Relaxed structures: BAs

Biaxial strain was applied to BAs in the (111) plane. Positive strain is tensile. The atoms and the rest of the lattice relaxed, so that the only stress is the imposed one.

BAs (F-43m), relaxed in PBE+D2 (Quantum ESPRESSO):
{"group": "F-43m", "cell": {"a": 4.774}, "sites": [["As", "4a", 0, 0, 0], ["B", "4d", 0.25, 0.25, 0.75]]}

BAs (F-43m), -2.4% biaxial strain in the (111) plane, relaxed in PBEsol (GPAW):
{"group": "R3m", "cell": {"a": 3.295, "c": 8.321}, "sites": [["As", "3a", 0, 0, 0.0011], ["B", "3a", 0, 0, 0.2489]]}

BAs (F-43m), -2.4% biaxial strain in the (111) plane, relaxed in PBE+D2 (Quantum ESPRESSO):
{"group": "R3m", "cell": {"a": 3.295, "c": 8.313}, "sites": [["As", "3a", 0, 0, 0.999], ["B", "3a", 0, 0, 0.751]]}

BAs (F-43m), -2.4% biaxial strain in the (111) plane, relaxed in r2SCAN (VASP):
{"group": "R3m", "cell": {"a": 3.303, "c": 8.335}, "sites": [["As", "3a", 0, 0, 0.0009], ["B", "3a", 0, 0, 0.2491]]}

BAs (F-43m), -2.4% biaxial strain in the (111) plane, relaxed in PBE (CP2K):
{"group": "R3m", "cell": {"a": 3.327, "c": 8.394}, "sites": [["As", "3a", 0, 0, 0.0009], ["B", "3a", 0, 0, 0.2491]]}

BAs (F-43m), -1.2% biaxial strain in the (111) plane, relaxed in PBEsol (GPAW):
{"group": "R3m", "cell": {"a": 3.336, "c": 8.295}, "sites": [["As", "3a", 0, 0, 0.9995], ["B", "3a", 0, 0, 0.7505]]}

BAs (F-43m), -1.2% biaxial strain in the (111) plane, relaxed in PBE+D2 (Quantum ESPRESSO):
{"group": "R3m", "cell": {"a": 3.336, "c": 8.29}, "sites": [["As", "3a", 0, 0, 0.0005], ["B", "3a", 0, 0, 0.2495]]}

BAs (F-43m), -1.2% biaxial strain in the (111) plane, relaxed in r2SCAN (VASP):
{"group": "R3m", "cell": {"a": 3.344, "c": 8.312}, "sites": [["As", "3a", 0, 0, 0.0004], ["B", "3a", 0, 0, 0.2496]]}

BAs (F-43m), -1.2% biaxial strain in the (111) plane, relaxed in PBE (CP2K):
{"group": "R3m", "cell": {"a": 3.368, "c": 8.372}, "sites": [["As", "3a", 0, 0, 0.9996], ["B", "3a", 0, 0, 0.7504]]}

BAs (F-43m), +1.2% biaxial strain in the (111) plane, relaxed in PBEsol (GPAW):
{"group": "R3m", "cell": {"a": 3.417, "c": 8.246}, "sites": [["As", "3a", 0, 0, 0.0005], ["B", "3a", 0, 0, 0.7495]]}

BAs (F-43m), +1.2% biaxial strain in the (111) plane, relaxed in PBE+D2 (Quantum ESPRESSO):
{"group": "R3m", "cell": {"a": 3.417, "c": 8.25}, "sites": [["As", "3a", 0, 0, 0.0004], ["B", "3a", 0, 0, 0.7496]]}

BAs (F-43m), +1.2% biaxial strain in the (111) plane, relaxed in r2SCAN (VASP):
{"group": "R3m", "cell": {"a": 3.425, "c": 8.27}, "sites": [["As", "3a", 0, 0, 0.0004], ["B", "3a", 0, 0, 0.7496]]}

BAs (F-43m), +1.2% biaxial strain in the (111) plane, relaxed in PBE (CP2K):
{"group": "R3m", "cell": {"a": 3.45, "c": 8.331}, "sites": [["As", "3a", 0, 0, 0.0004], ["B", "3a", 0, 0, 0.7496]]}

BAs (F-43m), +2.4% biaxial strain in the (111) plane, relaxed in PBEsol (GPAW):
{"group": "R3m", "cell": {"a": 3.457, "c": 8.223}, "sites": [["As", "3a", 0, 0, 0.0009], ["B", "3a", 0, 0, 0.7491]]}

BAs (F-43m), +2.4% biaxial strain in the (111) plane, relaxed in PBE+D2 (Quantum ESPRESSO):
{"group": "R3m", "cell": {"a": 3.457, "c": 8.231}, "sites": [["As", "3a", 0, 0, 0.0008], ["B", "3a", 0, 0, 0.7492]]}

BAs (F-43m), +2.4% biaxial strain in the (111) plane, relaxed in r2SCAN (VASP):
{"group": "R3m", "cell": {"a": 3.466, "c": 8.251}, "sites": [["As", "3a", 0, 0, 0.0007], ["B", "3a", 0, 0, 0.7493]]}

BAs (F-43m), +2.4% biaxial strain in the (111) plane, relaxed in PBE (CP2K):
{"group": "R3m", "cell": {"a": 3.491, "c": 8.312}, "sites": [["As", "3a", 0, 0, 0.0007], ["B", "3a", 0, 0, 0.7493]]}

BAs (F-43m), +2.4% biaxial strain in the (111) plane, other dimensions held, relaxed in PBEsol (GPAW):
{"group": "R3m", "cell": {"a": 3.457, "c": 8.27}, "sites": [["As", "3a", 0, 0, 0.0007], ["B", "3a", 0, 0, 0.7493]]}

BAs (F-43m), +2.4% biaxial strain in the (111) plane, other dimensions held, relaxed in PBE+D2 (Quantum ESPRESSO):
{"group": "R3m", "cell": {"a": 3.457, "c": 8.27}, "sites": [["As", "3a", 0, 0, 0.0007], ["B", "3a", 0, 0, 0.7493]]}

BAs (F-43m), +2.4% biaxial strain in the (111) plane, other dimensions held, relaxed in r2SCAN (VASP):
{"group": "R3m", "cell": {"a": 3.466, "c": 8.291}, "sites": [["As", "3a", 0, 0, 0.0006], ["B", "3a", 0, 0, 0.7494]]}

BAs (F-43m), +2.4% biaxial strain in the (111) plane, other dimensions held, relaxed in PBE (CP2K):
{"group": "R3m", "cell": {"a": 3.491, "c": 8.351}, "sites": [["As", "3a", 0, 0, 0.0006], ["B", "3a", 0, 0, 0.7494]]}
